Crystal record: SrCaFe2O4 (P4/mmm)

This crystal was modelled from SrFeO2 (P4/mmm) by making a 1 + 1 superlattice of Sr and Ca (001) planes.

We optimised the atoms and lattice with plane-wave PBEsol in VASP, keeping the symmetry. We then ran r2SCAN (VASP) on the result. For comparison we relaxed it with the machine-learned potential PET-OMat-S.

Computing times, on virtual CPUs of a shared server
Method | k-points | One run
PBEsol (VASP) | 11×11×6 | 1.8 min on 6 CPUs
r2SCAN (VASP) | 11×11×6 | 4.7 min on 6 CPUs
PET-OMat-S | n/a | under 1 s on 1 CPU
One run is the wall time to compute the 8-atom cell from scratch, at fixed geometry with those k-points, plus any analysis of its bands, orbitals and charges, which differs between methods.

A machine-learned potential finds that this structure, once disturbed, distorts and gains at least 6 meV per atom. PBEsol often misses the gap of magnetic compounds like this one. The spins were started parallel, and another order may lie lower.

data_SrCaFe2O4
_symmetry_space_group_name_H-M 'P4/mmm'
_symmetry_Int_Tables_number 123
_cell_length_a 3.817
_cell_length_b 3.817
_cell_length_c 6.633
_cell_angle_alpha 90
_cell_angle_beta 90
_cell_angle_gamma 90
loop_
_atom_site_label
_atom_site_fract_x
_atom_site_fract_y
_atom_site_fract_z
O1 0 0.5 0.2331
Fe1 0 0 0.2238
Ca1 0.5 0.5 0
Sr1 0.5 0.5 0.5

At 0 K, PET-OMat-S finds it unstable, with imaginary vibration at the zone centre (down to 67i cm⁻¹).

Property | Method and value
Formation energy (eV/atom) | PBEsol gives −2.068
Spin moment per atom (μB) | PBEsol gives 0.73, r2SCAN gives 0.87
Volume per atom (Å³) | PBEsol gives 12.08, PET-OMat-S gives 13.58
Bulk modulus (GPa) | PET-OMat-S gives 97

It has no band gap in PBEsol, and the states at the Fermi level are mainly Fe d.

The measured lattice constant a is 3.95718 Å at 295 K (Zeroual et al., 2016), while PBEsol gives 3.817 Å.